ZrRuAl2 (Cmcm)

ZrRuAl2 was derived from ZrRhAl2 (Cmcm) by replacing Rh by Ru.

Structure relaxed by r2SCAN in our DFT code. Also run on that structure: the hybrid HSE06 (our DFT code). Relaxed separately: PBEsol (our DFT code) and the machine-learned potential PET-OMat-S.

Computing times, on virtual CPUs of a shared AMD EPYC server
Method | k-points | One run
r2SCAN (our DFT code) | 10×10×6 | 84 s on 1 CPU
PBEsol (our DFT code) | 10×10×6 | 36 s on 1 CPU
MGGAC (VASP) | 10×10×6 | not given
MS2 (GPAW) | 10×10×6 | not given
HSE06 (our DFT code) | 8×8×5 | 37 s on 6 CPUs
PET-OMat-S | n/a | under 1 s on 1 CPU
PBEsol+DMFT (w2dynamics) | 10×10×6 | not given
One run is the wall time to compute the 8-atom cell from scratch, at fixed geometry with those k-points, plus any analysis of its bands, orbitals and charges, which differs between methods. DMFT's k-points and times are for primitive cells, which can have fewer atoms, and one run covers its bands and all the iterations of its loop.

HSE06 tends to make a metal's bands too wide and its moments too large, so a GGA is often nearer to measurement. The density of states is a broadened average over interpolated bands, and can be 20% or more from the value at the Fermi level itself.

The crystal is orthorhombic (Cmcm). Its primitive cell in JSON:
{"lattice_angstrom": [[2.1037, -4.798, 0.0], [2.1037, 4.798, 0.0], [0.0, 0.0, 6.7219]], "species": ["Al", "Al", "Al", "Al", "Zr", "Zr", "Ru", "Ru"], "fractional": [[0.641, 0.359, 0.0529], [0.359, 0.641, 0.9471], [0.359, 0.641, 0.5529], [0.641, 0.359, 0.4471], [0.9268, 0.0732, 0.25], [0.0732, 0.9268, 0.75], [0.2023, 0.7977, 0.25], [0.7977, 0.2023, 0.75]]}

Property | r2SCAN | HSE06 | PBEsol | PET-OMat-S
Formation energy (eV/atom) | −0.586 | n/a | −0.514 | −0.547
Volume per atom (Å³) | 16.96 | n/a | 16.70 | 17.13
Density of states at E_F (states/eV per atom) | 0.80 | 0.60 | 0.88 | n/a
Highest phonon at Γ (cm⁻¹) | n/a | n/a | 371 | 366

It has no band gap in r2SCAN, and the states at the Fermi level are mainly Zr d and Ru d. It has none in HSE06 either. Dynamical mean-field theory (PBEsol+DMFT in w2dynamics; U = 4.7 eV and J = 0.62 eV on Ru d) describes the paramagnet at 600 K. Such results depend on U and J. The paramagnet is a Fermi liquid. It has a mass enhancement of 1.1 and no large unscreened d moment.

At 0 K, PBEsol finds it unstable against strain, though PBEsol in the program Quantum ESPRESSO finds no imaginary vibration at the zone centre.